Crystal record: MgAuZn (Pm)

This crystal was derived from MgRhZn (Pm) by replacing Rh by Au.

PBEsol: plane-wave DFT (our DFT code), gave the structure
HSE06: hybrid DFT (our DFT code), relaxed for itself

Computing times, on virtual CPUs of a shared AMD EPYC server
Method | k-points | One run
PBEsol (our DFT code) | 9×13×6 | 97 s on 1 CPU
r2SCAN (our DFT code) | 9×13×6 | 90 s on 1 CPU
HSE06 (our DFT code) | 7×11×5 | 80 s on 6 CPUs
HISS (our DFT code) | 7×11×5 | 83 s on 6 CPUs
One run is the wall time to compute the 6-atom cell from scratch, at fixed geometry with those k-points, plus any analysis of its bands, orbitals and charges, which differs between methods.

The cell's proportions changed by 42% as it relaxed. The relaxed crystal lies within 0.1 Å of the higher symmetry Amm2. In a test of crystals so near a higher symmetry, about one in twenty had stopped over 1 meV per atom short of its minimum. PBEsol: This metal's shear constants change too much with the k-mesh or smearing to give. The plasma energy is the unscreened one, from the bands' slopes on the Fermi surface, which was sampled on a fine grid of its own, and not on the k-mesh. It is not the plasmon's energy, which is shifted by transitions between bands. Among metals that have been measured, Drude fits to optical data mostly come within 10% of such values for simple and noble metals. They are up to about 40% lower for transition metals and their compounds, and lower still for strongly correlated ones. The mean over directions is a root mean square. Spin-orbit coupling can matter with Au: in tests on metals with 5d elements, it lowered the plasma energy by 5% typically and 17% at most. The resistivity is only the part that phonons cause in a perfect, ordered crystal, by the Boltzmann equation with harmonic phonons and no thermal expansion. In tests, half of 74 compounds measured 1.1 to 2 times r2SCAN's value, or 1.2 to 2.1 times PBEsol's, in part from their defects. A quarter measured more, carbides often several times as much, and a few about a third less than was computed. Spin-orbit coupling is left out, and can matter with Au: in tests with Ta, W, Re, Ir and Pt, leaving it out put the resistivity 4 to 36% low. The mean over directions is the inverse of the mean conductivity, and is near a polycrystal's value. HSE06 tends to make a metal's bands too wide and its moments too large, so a GGA is often nearer to measurement.

The crystal is monoclinic (Pm). Its primitive cell in fractional coordinates:
a, b, c = 4.017, 3.924, 6.511 Å; α, β, γ = 90°, 107.75°, 90°
Mg 0.9641 0 0.9825
Mg 0.7831 0.5 0.6211
Zn 0.4624 0.5 0.9796
Zn 0.1226 0.5 0.2996
Au 0.6224 0 0.2986
Au 0.3018 0 0.6579

At 0 K, PBEsol finds no imaginary vibration in a supercell of 144 atoms.

Property | Method and value
Formation energy (eV/atom) | PBEsol gives −0.324, HSE06 gives −0.321
Volume per atom (Å³) | PBEsol gives 16.29, HSE06 gives 16.86
Resistivity from phonons at 300 K (mean over directions), in μΩ cm | PBEsol gives 8.19
Drude plasma energy (mean over directions), in eV | PBEsol gives 7.64

It has no band gap in PBEsol. It has none in HSE06 or HISS either. VdW-DF2 in the program VASP has no result, as it relaxes the crystal to another structure.